Relaxed structures: LaYGeSe

In LaYGeSe, every Ge atom was replaced by Si or Sn. Each began in the structure of LaYGeSe, and the atoms and the lattice relaxed within its symmetry.

LaYGeSe (R3m), relaxed in OFR2 (VASP):
{"group": "R3m", "cell": {"a": 4.218, "c": 20.724}, "sites": [["Ge", "3a", 0, 0, 0.2499], ["La", "3a", 0, 0, 0], ["Se", "3a", 0, 0, 0.7587], ["Y", "3a", 0, 0, 0.5074]]}

LaYGeSe (R3m), relaxed in LDA (CP2K):
{"group": "R3m", "cell": {"a": 4.159, "c": 20.537}, "sites": [["Ge", "3a", 0, 0, 0.751], ["La", "3a", 0, 0, 0.9987], ["Se", "3a", 0, 0, 0.2405], ["Y", "3a", 0, 0, 0.4938]]}

LaYSiSe (R3m), relaxed in PBEsol (our DFT code):
{"group": "R3m", "cell": {"a": 4.173, "c": 20.712}, "sites": [["La", "3a", 0, 0, 0.0006], ["Se", "3a", 0, 0, 0.7589], ["Si", "3a", 0, 0, 0.2498], ["Y", "3a", 0, 0, 0.5067]]}

LaYSiSe (R3m), relaxed in OFR2 (VASP):
{"group": "R3m", "cell": {"a": 4.201, "c": 20.764}, "sites": [["La", "3a", 0, 0, 0.9999], ["Se", "3a", 0, 0, 0.7588], ["Si", "3a", 0, 0, 0.2499], ["Y", "3a", 0, 0, 0.5073]]}

LaYSiSe (R3m), relaxed in LDA (CP2K):
{"group": "R3m", "cell": {"a": 4.138, "c": 20.576}, "sites": [["La", "3a", 0, 0, 0.0009], ["Se", "3a", 0, 0, 0.7596], ["Si", "3a", 0, 0, 0.2491], ["Y", "3a", 0, 0, 0.5065]]}

LaYSnSe (R3m), relaxed in PBEsol (our DFT code):
{"group": "R3m", "cell": {"a": 4.291, "c": 21.321}, "sites": [["La", "3a", 0, 0, 0.9925], ["Se", "3a", 0, 0, 0.2414], ["Sn", "3a", 0, 0, 0.7504], ["Y", "3a", 0, 0, 0.4996]]}

LaYSnSe (R3m), relaxed in OFR2 (VASP):
{"group": "R3m", "cell": {"a": 4.329, "c": 21.248}, "sites": [["La", "3a", 0, 0, 0.9937], ["Se", "3a", 0, 0, 0.2417], ["Sn", "3a", 0, 0, 0.7503], ["Y", "3a", 0, 0, 0.4982]]}

LaYSnSe (R3m), relaxed in LDA (CP2K):
{"group": "R3m", "cell": {"a": 4.249, "c": 21.187}, "sites": [["La", "3a", 0, 0, 0.0073], ["Se", "3a", 0, 0, 0.7593], ["Sn", "3a", 0, 0, 0.249], ["Y", "3a", 0, 0, 0.5005]]}

LaYSiSe (R3m), held on the lattice of LaYGeSe, relaxed in r2SCAN (our DFT code):
{"group": "R3m", "cell": {"a": 4.265, "c": 21.011}, "sites": [["La", "3a", 0, 0, 0.9988], ["Se", "3a", 0, 0, 0.7591], ["Si", "3a", 0, 0, 0.25], ["Y", "3a", 0, 0, 0.5081]]}

LaYSiSe (R3m), held on the lattice of LaYGeSe, relaxed in PBEsol (our DFT code):
{"group": "R3m", "cell": {"a": 4.196, "c": 20.666}, "sites": [["La", "3a", 0, 0, 0.9994], ["Se", "3a", 0, 0, 0.2412], ["Si", "3a", 0, 0, 0.7502], ["Y", "3a", 0, 0, 0.4932]]}

LaYSiSe (R3m), held on the lattice of LaYGeSe, relaxed in OFR2 (VASP):
{"group": "R3m", "cell": {"a": 4.218, "c": 20.722}, "sites": [["La", "3a", 0, 0, 0.9997], ["Se", "3a", 0, 0, 0.7588], ["Si", "3a", 0, 0, 0.25], ["Y", "3a", 0, 0, 0.5074]]}

LaYSiSe (R3m), held on the lattice of LaYGeSe, relaxed in LDA (CP2K):
{"group": "R3m", "cell": {"a": 4.159, "c": 20.54}, "sites": [["La", "3a", 0, 0, 0.0008], ["Se", "3a", 0, 0, 0.7595], ["Si", "3a", 0, 0, 0.2491], ["Y", "3a", 0, 0, 0.5065]]}
